Relaxed structures: GaAlPSb

Films of GaAlPSb with (11-20) faces were cut to different thicknesses. Each has the bulk's composition, and bare surfaces. Indices refer to the conventional cell of the ordered crystal (P3m1). The in-plane lattice was held at the bulk's, and all atoms relaxed.

GaAlPSb (P3m1), relaxed in PBE (VASP):
{"group": "P3m1", "cell": {"a": 4.142, "c": 6.847}, "sites": [["Al", "1a", 0, 0, 0.0251], ["Ga", "1b", "1/3", "2/3", 0.4793], ["P", "1a", 0, 0, 0.3743], ["Sb", "1b", "1/3", "2/3", 0.8711]]}

The (11-20) surface of GaAlPSb (P3m1), 4.1 Å film, relaxed in PBE (VASP):
8
Lattice="6.847 0 0 0 7.1747 0 0 0 15.0711" pbc="T T F"
Sb 0.981 3.709 6.028
P 4.432 5.871 6.596
Ga 3.363 3.869 7.172
Al 6.631 5.684 7.327
Al 6.631 2.097 7.744
Ga 3.363 0.281 7.899
P 4.432 2.283 8.475
Sb 0.981 0.122 9.043

The (11-20) surface of GaAlPSb (P3m1), 6.2 Å film, relaxed in PBE (VASP):
12
Lattice="6.847 0 0 0 7.1747 0 0 0 17.1423" pbc="T T F"
Sb 0.897 3.379 6.103
P 4.337 6.035 6.491
Al 6.595 5.615 6.889
Ga 3.337 3.96 6.989
Sb 0.984 0.102 8.571
P 4.376 2.402 8.571
Al 6.798 2.621 8.571
Ga 3.732 7.119 8.571
Ga 3.337 3.96 10.153
Al 6.595 5.615 10.254
P 4.337 6.035 10.651
Sb 0.897 3.379 11.039

The (11-20) surface of GaAlPSb (P3m1), 8.3 Å film, relaxed in PBE (VASP):
16
Lattice="6.847 0 0 0 7.1747 0 0 0 19.2134" pbc="T T F"
Sb 0.898 3.452 5.954
P 4.331 5.975 6.663
Al 6.587 5.547 7.043
Ga 3.255 3.925 7.098
Al 6.766 2.541 8.313
Ga 3.669 0 8.617
P 4.365 2.386 8.554
Sb 0.942 0.088 8.662
Ga 3.669 3.587 10.597
Sb 0.942 3.675 10.551
P 4.365 5.974 10.66
Al 6.766 6.129 10.901
Ga 3.255 0.338 12.116
Al 6.587 1.96 12.17
P 4.331 2.388 12.551
Sb 0.898 7.039 13.26
